Relaxed structures: Sn2Pb3Si3

Biaxial strain was applied to Sn2Pb3Si3 in the (001) plane. Positive strain is tensile. Indices refer to the conventional cell of the ordered crystal (Amm2). The atoms and the rest of the lattice relaxed, so that the only stress is the imposed one.

Sn2Pb3Si3 (Amm2), -1.5% biaxial strain in the (001) plane, relaxed in r2SCAN (VASP):
{"group": "Amm2", "cell": {"a": 4.312, "b": 8.818, "c": 12.944}, "sites": [["Pb", "2a", 0, 0, 0.6185], ["Pb", "2b", 0.5, 0, 0.2485], ["Pb", "2b", 0.5, 0, 0.7681], ["Si", "2a", 0, 0, 0.1195], ["Si", "4e", 0.5, 0.2481, 0.3786], ["Sn", "4d", 0, 0.2341, 0.9941]]}

Sn2Pb3Si3 (Amm2), -1.5% biaxial strain in the (001) plane, relaxed in PBEsol (VASP):
{"group": "Amm2", "cell": {"a": 4.274, "b": 8.802, "c": 12.945}, "sites": [["Pb", "2a", 0, 0, 0.6178], ["Pb", "2b", 0.5, 0, 0.2484], ["Pb", "2b", 0.5, 0, 0.7696], ["Si", "2a", 0, 0, 0.1193], ["Si", "4e", 0.5, 0.2469, 0.3783], ["Sn", "4d", 0, 0.2334, 0.9941]]}

Sn2Pb3Si3 (Amm2), -0.75% biaxial strain in the (001) plane, relaxed in r2SCAN (VASP):
{"group": "Amm2", "cell": {"a": 4.345, "b": 8.885, "c": 12.852}, "sites": [["Pb", "2a", 0, 0, 0.618], ["Pb", "2b", 0.5, 0, 0.249], ["Pb", "2b", 0.5, 0, 0.7675], ["Si", "2a", 0, 0, 0.12], ["Si", "4e", 0.5, 0.249, 0.3786], ["Sn", "4d", 0, 0.2338, 0.9941]]}

Sn2Pb3Si3 (Amm2), -0.75% biaxial strain in the (001) plane, relaxed in PBEsol (VASP):
{"group": "Amm2", "cell": {"a": 4.306, "b": 8.87, "c": 12.844}, "sites": [["Pb", "2a", 0, 0, 0.6174], ["Pb", "2b", 0.5, 0, 0.2489], ["Pb", "2b", 0.5, 0, 0.769], ["Si", "2a", 0, 0, 0.1198], ["Si", "4e", 0.5, 0.2477, 0.3783], ["Sn", "4d", 0, 0.2332, 0.9942]]}

Sn2Pb3Si3 (Amm2), +0.75% biaxial strain in the (001) plane, relaxed in r2SCAN (VASP):
{"group": "Amm2", "cell": {"a": 4.411, "b": 9.019, "c": 12.666}, "sites": [["Pb", "2a", 0, 0, 0.6172], ["Pb", "2b", 0.5, 0, 0.2499], ["Pb", "2b", 0.5, 0, 0.7666], ["Si", "2a", 0, 0, 0.1207], ["Si", "4e", 0.5, 0.2497, 0.8786], ["Sn", "4d", 0, 0.2334, 0.9943]]}

Sn2Pb3Si3 (Amm2), +0.75% biaxial strain in the (001) plane, relaxed in PBEsol (VASP):
{"group": "Amm2", "cell": {"a": 4.371, "b": 9.004, "c": 12.64}, "sites": [["Pb", "2a", 0, 0, 0.6165], ["Pb", "2b", 0.5, 0, 0.2498], ["Pb", "2b", 0.5, 0, 0.7681], ["Si", "2a", 0, 0, 0.1206], ["Si", "4e", 0.5, 0.2491, 0.3782], ["Sn", "4d", 0, 0.2329, 0.9943]]}

Sn2Pb3Si3 (Amm2), +1.5% biaxial strain in the (001) plane, relaxed in r2SCAN (VASP):
{"group": "Amm2", "cell": {"a": 4.444, "b": 9.087, "c": 12.571}, "sites": [["Pb", "2a", 0, 0, 0.6169], ["Pb", "2b", 0.5, 0, 0.2502], ["Pb", "2b", 0.5, 0, 0.7662], ["Si", "2a", 0, 0, 0.1209], ["Si", "4e", 0.5, 0.2492, 0.8786], ["Sn", "4d", 0, 0.2332, 0.9943]]}

Sn2Pb3Si3 (Amm2), +1.5% biaxial strain in the (001) plane, relaxed in PBEsol (VASP):
{"group": "Amm2", "cell": {"a": 4.404, "b": 9.071, "c": 12.536}, "sites": [["Pb", "2a", 0, 0, 0.6161], ["Pb", "2b", 0.5, 0, 0.2502], ["Pb", "2b", 0.5, 0, 0.7676], ["Si", "2a", 0, 0, 0.1209], ["Si", "4e", 0.5, 0.2497, 0.3782], ["Sn", "4d", 0, 0.2326, 0.9944]]}

Sn2Pb3Si3 (Amm2), +1.5% biaxial strain in the (001) plane, other dimensions held, relaxed in r2SCAN (VASP):
{"group": "Amm2", "cell": {"a": 4.444, "b": 9.087, "c": 12.759}, "sites": [["Pb", "2a", 0, 0, 0.6173], ["Pb", "2b", 0.5, 0, 0.2498], ["Pb", "2b", 0.5, 0, 0.7665], ["Si", "2a", 0, 0, 0.1204], ["Si", "4e", 0.5, 0.2493, 0.8787], ["Sn", "4d", 0, 0.2333, 0.9943]]}

Sn2Pb3Si3 (Amm2), +1.5% biaxial strain in the (001) plane, other dimensions held, relaxed in PBEsol (VASP):
{"group": "Amm2", "cell": {"a": 4.404, "b": 9.071, "c": 12.742}, "sites": [["Pb", "2a", 0, 0, 0.6164], ["Pb", "2b", 0.5, 0, 0.2498], ["Pb", "2b", 0.5, 0, 0.7679], ["Si", "2a", 0, 0, 0.1205], ["Si", "4e", 0.5, 0.2497, 0.3784], ["Sn", "4d", 0, 0.2327, 0.9943]]}
